Relaxed structures: YMg15C16N32

A second Y atom was put on Mg sites at different distances from the first, in Y-doped MgCN2. All runs used one cell of 64 atoms, in which the atoms and the lattice relaxed.

YMg15C16N32 (R-3m), spin-polarized, relaxed in r2SCAN:
{"group": "R-3m", "cell": {"a": 13.119, "c": 14.236}, "sites": [["C", "3b", 0, 0, 0.5], ["C", "9d", 0, 0.5, 0.5], ["C", "18g", 0, 0.2501, 0.5], ["C", "18h", 0.0861, 0.1722, 0.1704], ["Mg", "9e", 0, 0.5, 0], ["Mg", "18f", 0, 0.2552, 0], ["Mg", "18h", 0.0833, 0.1666, 0.6651], ["N", "6c", 0, 0, 0.414], ["N", "18h", 0.0001, 0.5, 0.4136], ["N", "18h", 0.0833, 0.1666, 0.2561], ["N", "18h", 0.0883, 0.1767, 0.084], ["N", "36i", 0.0018, 0.2507, 0.414], ["Y", "3a", 0, 0, 0]]}

YMg15C16N32 (R-3m), spin-polarized, relaxed in PBEsol:
{"group": "R-3m", "cell": {"a": 13.097, "c": 14.258}, "sites": [["C", "3b", 0, 0, 0.5], ["C", "9d", 0, 0.5, 0.5], ["C", "18g", 0, 0.2502, 0.5], ["C", "18h", 0.0859, 0.1718, 0.1702], ["Mg", "9e", 0, 0.5, 0], ["Mg", "18f", 0, 0.2549, 0], ["Mg", "18h", 0.0833, 0.1667, 0.665], ["N", "6c", 0, 0, 0.4137], ["N", "18h", 0, 0.5, 0.4134], ["N", "18h", 0.0833, 0.1665, 0.2563], ["N", "18h", 0.0879, 0.1757, 0.0836], ["N", "36i", 0.0017, 0.2507, 0.4137], ["Y", "3a", 0, 0, 0]]}

YMg7C8N16 (C2/m), close pair, relaxed in r2SCAN:
{"group": "C2/m", "cell": {"a": 12.298, "b": 13.188, "c": 8.969, "beta": 97.49}, "sites": [["C", "4h", 0, 0.1249, 0.5], ["C", "4h", 0, 0.3739, 0.5], ["C", "4i", 0.1232, 0, 0.2502], ["C", "4i", 0.1277, 0.5, 0.2683], ["C", "8j", 0.1251, 0.2463, 0.2559], ["C", "8j", 0.2456, 0.1247, 0.0043], ["Mg", "4g", 0, 0.1227, 0], ["Mg", "4i", 0.1234, 0, 0.7476], ["Mg", "4i", 0.1294, 0.5, 0.735], ["Mg", "8j", 0.1266, 0.2477, 0.7424], ["Mg", "8j", 0.2478, 0.1252, 0.5008], ["N", "4i", 0.0344, 0.5, 0.2002], ["N", "4i", 0.0369, 0, 0.1647], ["N", "4i", 0.2091, 0, 0.3362], ["N", "4i", 0.2206, 0.5, 0.338], ["N", "8j", 0.036, 0.2395, 0.177], ["N", "8j", 0.0873, 0.1247, 0.5827], ["N", "8j", 0.09, 0.3737, 0.5771], ["N", "8j", 0.1618, 0.1255, 0.9148], ["N", "8j", 0.1706, 0.376, 0.9042], ["N", "8j", 0.2137, 0.2512, 0.336], ["Y", "4g", 0, 0.3782, 0]]}

YMg7C8N16 (C2/m), close pair, relaxed in PBEsol:
{"group": "C2/m", "cell": {"a": 12.282, "b": 13.152, "c": 8.949, "beta": 96.86}, "sites": [["C", "4h", 0, 0.125, 0.5], ["C", "4h", 0, 0.3745, 0.5], ["C", "4i", 0.1244, 0, 0.2497], ["C", "4i", 0.1284, 0.5, 0.2659], ["C", "8j", 0.1266, 0.2463, 0.2552], ["C", "8j", 0.245, 0.1248, 0.0026], ["Mg", "4g", 0, 0.1221, 0], ["Mg", "4i", 0.1225, 0, 0.7479], ["Mg", "4i", 0.129, 0.5, 0.7385], ["Mg", "8j", 0.1259, 0.2478, 0.7436], ["Mg", "8j", 0.2481, 0.1251, 0.4997], ["N", "4i", 0.0368, 0.5, 0.1918], ["N", "4i", 0.0382, 0, 0.164], ["N", "4i", 0.2101, 0, 0.3365], ["N", "4i", 0.2198, 0.5, 0.3393], ["N", "8j", 0.0382, 0.2408, 0.174], ["N", "8j", 0.0872, 0.1247, 0.5833], ["N", "8j", 0.089, 0.3741, 0.58], ["N", "8j", 0.1607, 0.1255, 0.9131], ["N", "8j", 0.1703, 0.3761, 0.9074], ["N", "8j", 0.2143, 0.2511, 0.3372], ["Y", "4g", 0, 0.3761, 0]]}

YMg7C8N16 (C2/m), middle pair, relaxed in r2SCAN:
{"group": "C2/m", "cell": {"a": 12.359, "b": 13.374, "c": 8.775, "beta": 98.16}, "sites": [["C", "4h", 0, 0.1217, 0.5], ["C", "4h", 0, 0.3848, 0.5], ["C", "4i", 0.1224, 0, 0.2521], ["C", "4i", 0.1319, 0.5, 0.2472], ["C", "8j", 0.1241, 0.2497, 0.2484], ["C", "8j", 0.2485, 0.3741, 0.9978], ["Mg", "4g", 0, 0.1243, 0], ["Mg", "4g", 0, 0.3707, 0], ["Mg", "4i", 0.1247, 0, 0.7509], ["Mg", "8j", 0.1242, 0.2448, 0.7471], ["Mg", "8j", 0.2474, 0.1296, 0.5024], ["N", "4i", 0.0353, 0, 0.1665], ["N", "4i", 0.0467, 0.5, 0.1559], ["N", "4i", 0.2092, 0, 0.3387], ["N", "4i", 0.2168, 0.5, 0.3365], ["N", "8j", 0.0352, 0.2477, 0.1665], ["N", "8j", 0.0881, 0.1215, 0.5836], ["N", "8j", 0.0916, 0.3561, 0.5729], ["N", "8j", 0.1596, 0.3707, 0.9158], ["N", "8j", 0.1627, 0.123, 0.92], ["N", "8j", 0.2131, 0.2513, 0.3294], ["Y", "4i", 0.1078, 0.5, 0.7135]]}

YMg7C8N16 (C2/m), middle pair, relaxed in PBEsol:
{"group": "C2/m", "cell": {"a": 12.39, "b": 13.353, "c": 8.729, "beta": 98.09}, "sites": [["C", "4g", 0, 0.1143, 0], ["C", "4g", 0, 0.3785, 0], ["C", "4i", 0.1225, 0.5, 0.7516], ["C", "4i", 0.1312, 0, 0.7482], ["C", "8j", 0.1241, 0.2503, 0.7483], ["C", "8j", 0.2483, 0.1256, 0.4972], ["Mg", "4h", 0, 0.129, 0.5], ["Mg", "4h", 0, 0.3757, 0.5], ["Mg", "4i", 0.125, 0.5, 0.251], ["Mg", "8j", 0.1243, 0.2551, 0.2471], ["Mg", "8j", 0.2476, 0.3705, 0.0018], ["N", "4i", 0.0344, 0.5, 0.6673], ["N", "4i", 0.0456, 0, 0.6567], ["N", "4i", 0.2105, 0.5, 0.8367], ["N", "4i", 0.217, 0, 0.8369], ["N", "8j", 0.0345, 0.2523, 0.6669], ["N", "8j", 0.0889, 0.3786, 0.0827], ["N", "8j", 0.092, 0.1433, 0.0723], ["N", "8j", 0.1589, 0.1285, 0.4153], ["N", "8j", 0.1624, 0.3769, 0.4207], ["N", "8j", 0.2137, 0.2487, 0.8288], ["Y", "4i", 0.1077, 0, 0.2133]]}

YMg7C8N16 (P2/m), far pair, relaxed in r2SCAN:
{"group": "P2/m", "cell": {"a": 6.118, "b": 6.606, "c": 8.961, "beta": 96.49}, "sites": [["C", "1c", 0, 0, 0.5], ["C", "1d", 0.5, 0, 0], ["C", "1e", 0.5, 0.5, 0], ["C", "1f", 0, 0.5, 0.5], ["C", "4o", 0.2543, 0.2585, 0.2557], ["Mg", "1b", 0, 0.5, 0], ["Mg", "1g", 0.5, 0, 0.5], ["Mg", "1h", 0.5, 0.5, 0.5], ["Mg", "4o", 0.2522, 0.2548, 0.7437], ["N", "2m", 0.1722, 0, 0.5851], ["N", "2m", 0.3392, 0, 0.9039], ["N", "2n", 0.1747, 0.5, 0.5819], ["N", "2n", 0.3278, 0.5, 0.9141], ["N", "4o", 0.0798, 0.2637, 0.1725], ["N", "4o", 0.4269, 0.2518, 0.3391], ["Y", "1a", 0, 0, 0]]}

YMg7C8N16 (P2/m), far pair, relaxed in PBEsol:
{"group": "P2/m", "cell": {"a": 6.129, "b": 6.584, "c": 8.94, "beta": 96.25}, "sites": [["C", "1c", 0, 0, 0.5], ["C", "1d", 0.5, 0, 0], ["C", "1e", 0.5, 0.5, 0], ["C", "1f", 0, 0.5, 0.5], ["C", "4o", 0.2553, 0.2583, 0.2556], ["Mg", "1b", 0, 0.5, 0], ["Mg", "1g", 0.5, 0, 0.5], ["Mg", "1h", 0.5, 0.5, 0.5], ["Mg", "4o", 0.2513, 0.2547, 0.7441], ["N", "2m", 0.1728, 0, 0.5851], ["N", "2m", 0.3368, 0, 0.9056], ["N", "2n", 0.1752, 0.5, 0.5818], ["N", "2n", 0.3267, 0.5, 0.9145], ["N", "4o", 0.0805, 0.2617, 0.1721], ["N", "4o", 0.4285, 0.252, 0.3389], ["Y", "1a", 0, 0, 0]]}
